Relaxed structures: BaSrZrNbO6

In BaSrZrNbO6, every Zr atom was replaced by Ti or Hf. Each began in the structure of BaSrZrNbO6, and the atoms and the lattice relaxed within its symmetry.

BaSrZrNbO6 (F-43m), relaxed in SCAN (VASP):
{"group": "F-43m", "cell": {"a": 8.264}, "sites": [["Ba", "4a", 0, 0, 0], ["Nb", "4d", 0.25, 0.25, 0.75], ["O", "24g", 0.0033, 0.25, 0.75], ["Sr", "4b", 0, 0, 0.5], ["Zr", "4c", 0.25, 0.25, 0.25]]}

BaSrTiNbO6 (F-43m), relaxed in SCAN (VASP):
{"group": "F-43m", "cell": {"a": 8.047}, "sites": [["Ba", "4a", 0, 0, 0], ["Nb", "4d", 0.25, 0.25, 0.75], ["O", "24g", 0.0024, 0.25, 0.25], ["Sr", "4b", 0, 0, 0.5], ["Ti", "4c", 0.25, 0.25, 0.25]]}

BaSrHfNbO6 (F-43m), relaxed in SCAN (VASP):
{"group": "F-43m", "cell": {"a": 8.214}, "sites": [["Ba", "4a", 0, 0, 0], ["Hf", "4c", 0.25, 0.25, 0.25], ["Nb", "4d", 0.25, 0.25, 0.75], ["O", "24g", 0.0011, 0.25, 0.75], ["Sr", "4b", 0, 0, 0.5]]}

BaSrTiNbO6 (F-43m), held on the lattice of BaSrZrNbO6, relaxed in r2SCAN (our DFT code):
{"group": "F-43m", "cell": {"a": 8.245}, "sites": [["Ba", "4a", 0, 0, 0], ["Nb", "4d", 0.25, 0.25, 0.75], ["O", "24g", 0.0003, 0.25, 0.75], ["Sr", "4b", 0, 0, 0.5], ["Ti", "4c", 0.25, 0.25, 0.25]]}

BaSrTiNbO6 (F-43m), held on the lattice of BaSrZrNbO6, relaxed in PBEsol (our DFT code):
{"group": "F-43m", "cell": {"a": 8.2}, "sites": [["Ba", "4a", 0, 0, 0], ["Nb", "4d", 0.25, 0.25, 0.75], ["O", "24g", 0.0001, 0.25, 0.25], ["Sr", "4b", 0, 0, 0.5], ["Ti", "4c", 0.25, 0.25, 0.25]]}

BaSrTiNbO6 (F-43m), held on the lattice of BaSrZrNbO6, relaxed in SCAN (VASP):
{"group": "F-43m", "cell": {"a": 8.264}, "sites": [["Ba", "4a", 0, 0, 0], ["Nb", "4d", 0.25, 0.25, 0.75], ["O", "24g", 0.0014, 0.25, 0.25], ["Sr", "4b", 0, 0, 0.5], ["Ti", "4c", 0.25, 0.25, 0.25]]}
